Relaxed structures: KRbAu2

The amount of Ba in KRbAu2 was varied, by putting it in place of one Rb atom in cells of 32 and 16 atoms. In each cell the atoms and the lattice relaxed.

KRbAu2 (Fm-3m), relaxed in PBEsol (Quantum ESPRESSO):
{"group": "Fm-3m", "cell": {"a": 7.883}, "sites": [["Au", "8c", 0.25, 0.25, 0.25], ["K", "4b", 0, 0, 0.5], ["Rb", "4a", 0, 0, 0]]}

KRbAu2 (Fm-3m), relaxed in PBE+D3 (SIESTA):
{"group": "Fm-3m", "cell": {"a": 7.852}, "sites": [["Au", "8c", 0.25, 0.25, 0.25], ["K", "4b", 0, 0, 0.5], ["Rb", "4a", 0, 0, 0]]}

Ba substituting for Rb in KRbAu2 (Fm-3m), 12.5% Ba, relaxed in r2SCAN (VASP):
{"group": "Fm-3m", "cell": {"a": 16.047}, "sites": [["Au", "32f", 0.1187, 0.1187, 0.1187], ["Au", "32f", 0.1257, 0.1257, 0.3743], ["Ba", "4a", 0, 0, 0], ["K", "8c", 0.25, 0.25, 0.25], ["K", "24e", 0, 0, 0.2548], ["Rb", "4b", 0, 0, 0.5], ["Rb", "24d", 0, 0.25, 0.25]]}

Ba substituting for Rb in KRbAu2 (Fm-3m), 12.5% Ba, relaxed in PBE (VASP):
{"group": "Fm-3m", "cell": {"a": 16.384}, "sites": [["Au", "32f", 0.1173, 0.1173, 0.1173], ["Au", "32f", 0.1259, 0.1259, 0.3741], ["Ba", "4a", 0, 0, 0], ["K", "8c", 0.25, 0.25, 0.25], ["K", "24e", 0, 0, 0.2544], ["Rb", "4b", 0, 0, 0.5], ["Rb", "24d", 0, 0.25, 0.25]]}

Ba substituting for Rb in KRbAu2 (Fm-3m), 12.5% Ba, relaxed in PBE+D3 (SIESTA):
{"group": "Fm-3m", "cell": {"a": 15.69}, "sites": [["Au", "32f", 0.1212, 0.1212, 0.1212], ["Au", "32f", 0.1257, 0.1257, 0.3743], ["Ba", "4a", 0, 0, 0], ["K", "8c", 0.25, 0.25, 0.25], ["K", "24e", 0, 0, 0.2546], ["Rb", "4b", 0, 0, 0.5], ["Rb", "24d", 0, 0.25, 0.25]]}

Ba substituting for Rb in KRbAu2 (Fm-3m), 25% Ba, relaxed in r2SCAN (VASP):
{"group": "Pm-3m", "cell": {"a": 8.012}, "sites": [["Au", "8g", 0.2389, 0.2389, 0.2389], ["Ba", "1a", 0, 0, 0], ["K", "1b", 0.5, 0.5, 0.5], ["K", "3d", 0, 0, 0.5], ["Rb", "3c", 0, 0.5, 0.5]]}

Ba substituting for Rb in KRbAu2 (Fm-3m), 25% Ba, relaxed in PBE (VASP):
{"group": "Pm-3m", "cell": {"a": 8.167}, "sites": [["Au", "8g", 0.2367, 0.2367, 0.2367], ["Ba", "1a", 0, 0, 0], ["K", "1b", 0.5, 0.5, 0.5], ["K", "3d", 0, 0, 0.5], ["Rb", "3c", 0, 0.5, 0.5]]}

Ba substituting for Rb in KRbAu2 (Fm-3m), 25% Ba, relaxed in PBEsol (Quantum ESPRESSO):
{"group": "Pm-3m", "cell": {"a": 7.873}, "sites": [["Au", "8g", 0.2379, 0.2379, 0.2379], ["Ba", "1a", 0, 0, 0], ["K", "1b", 0.5, 0.5, 0.5], ["K", "3d", 0, 0, 0.5], ["Rb", "3c", 0, 0.5, 0.5]]}

Ba substituting for Rb in KRbAu2 (Fm-3m), 25% Ba, relaxed in PBE+D3 (SIESTA):
{"group": "Pm-3m", "cell": {"a": 7.843}, "sites": [["Au", "8g", 0.2437, 0.2437, 0.2437], ["Ba", "1a", 0, 0, 0], ["K", "1b", 0.5, 0.5, 0.5], ["K", "3d", 0, 0, 0.5], ["Rb", "3c", 0, 0.5, 0.5]]}
